CaAgTeCl (R-3m)

This crystal was built from CaAgTeI (R-3m) by replacing I by Cl.

Structure relaxed by HSE06+D3 in the program VASP. Relaxed separately: r2SCAN+D3(BJ) (VASP) and the machine-learned potential PET-MAD-S 1.6+D3(BJ).

Computing times, on virtual CPUs of a shared Intel Xeon server
Method | k-points | One run
HSE06+D3 (VASP) | 4×4×4 | 8.6 min on 16 CPUs
r2SCAN+D3(BJ) (VASP) | 7×7×7 | 3.1 min on 2 CPUs
r2SCAN (VASP) | 7×7×7 | 7.8 min on 1 CPU
rMS-RPBEl (VASP) | 7×7×7 | 6.3 min on 1 CPU
PET-MAD-S 1.6+D3(BJ) | n/a | under 1 s on 1 CPU
One run is the wall time to compute the 8-atom cell from scratch, at fixed geometry with those k-points, plus any analysis of its bands, orbitals and charges, which differs between methods. Semilocal runs correct the energies, forces and stresses of HSE06+D3 (VASP) for a coarse k-mesh, and a single run's time leaves them out.

The cell's proportions changed by 23% as it relaxed. Spin-orbit coupling is left out of the properties listed below, though the crystal holds Te. HSE06+D3 (VASP): In tests on layered crystals, this functional mostly had a layer's own lattice within 1%, but put the layers 2 to 3% too far apart. The HSE06+D3 k-mesh is coarse, which can put its gap about 0.05 eV off.

data_CaAgTeCl
_symmetry_space_group_name_H-M 'R-3m'
_symmetry_Int_Tables_number 166
_cell_length_a 4.549
_cell_length_b 4.549
_cell_length_c 35.24
_cell_angle_alpha 90
_cell_angle_beta 90
_cell_angle_gamma 120
loop_
_atom_site_label
_atom_site_fract_x
_atom_site_fract_y
_atom_site_fract_z
Ca1 0 0 0.3916
Ag1 0 0 0.1903
Te1 0 0 0.1096
Cl1 0 0 0.3046

Band gap (eV): HSE06+D3 gives 2.61, r2SCAN+D3(BJ) gives 2.24
Formation energy (eV/atom): r2SCAN+D3(BJ) gives −1.526, PET-MAD-S 1.6+D3(BJ) gives −1.550
Volume per atom (Å³): HSE06+D3 gives 26.32, r2SCAN+D3(BJ) gives 26.14, PET-MAD-S 1.6+D3(BJ) gives 26.08
Bulk modulus (GPa): PET-MAD-S 1.6+D3(BJ) gives 47
Harmonic-mean electron mass (m_e): HSE06+D3 gives 0.264, r2SCAN+D3(BJ) gives 0.298
Harmonic-mean hole mass (m_e): HSE06+D3 gives 0.51, r2SCAN+D3(BJ) gives 0.57

In HSE06+D3 the gap is direct; the valence edge is mainly Te p; the conduction edge is mainly Te s and Ag s.

At 0 K, PET-MAD-S 1.6+D3(BJ) finds no imaginary vibration in a supercell of 32 atoms.